Computed properties of Y5ScCu4 (P4/mmm)

The starting structure is a calculated one from the Alexandria database (agm006113498).

Structure relaxed by r2SCAN in our DFT code. Also run on that structure: the hybrid HSE06 (our DFT code). Relaxed separately: PBEsol (our DFT code) and the machine-learned potential PET-OMat-S.

Computing times, on virtual CPUs of a shared AMD EPYC server
Method | k-points | One run
r2SCAN (our DFT code) | 9×9×2 | 57 s on 1 CPU
r2SCAN (VASP) | 9×9×2 | not given
PBEsol (our DFT code) | 9×9×2 | 39 s on 1 CPU
HSE06 (our DFT code) | 9×9×2 | 58 s on 8 CPUs
HISS (our DFT code) | 9×9×2 | 53 s on 8 CPUs
PET-OMat-S | n/a | under 1 s on 1 CPU
One run is the wall time to compute the 10-atom cell from scratch, at fixed geometry with those k-points, plus any analysis of its bands, orbitals and charges, which differs between methods.

HSE06 tends to make a metal's bands too wide and its moments too large, so a GGA is often nearer to measurement. The density of states is a broadened average over interpolated bands, and can be 20% or more from the value at the Fermi level itself.

data_Y5ScCu4
_symmetry_space_group_name_H-M 'P4/mmm'
_symmetry_Int_Tables_number 123
_cell_length_a 3.466
_cell_length_b 3.466
_cell_length_c 18.704
_cell_angle_alpha 90
_cell_angle_beta 90
_cell_angle_gamma 90
loop_
_atom_site_label
_atom_site_fract_x
_atom_site_fract_y
_atom_site_fract_z
Sc1 0.5 0.5 0.5
Cu1 0.5 0.5 0.0914
Cu2 0.5 0.5 0.2774
Y1 0 0 0
Y2 0 0 0.1847
Y3 0 0 0.3683

Property | r2SCAN | HSE06 | PBEsol | PET-OMat-S
Formation energy (eV/atom) | −0.175 | n/a | −0.164 | −0.183
Volume per atom (Å³) | 22.47 | n/a | 21.56 | 22.44
Bulk modulus (GPa) | n/a | n/a | 67 | 59
Density of states at E_F (states/eV per atom) | 0.84 | 0.68 | 0.82 | n/a
Shear modulus (GPa) | n/a | n/a | 36 | 29
Debye temperature from elasticity (K) | n/a | n/a | 298 | 271
Highest phonon at Γ (cm⁻¹) | n/a | n/a | 172 | 160

It has no band gap in r2SCAN, and the states at the Fermi level are mainly Y d and Sc d. It has none in HSE06 or HISS either.

At 0 K, PBEsol finds no imaginary vibration at the zone centre.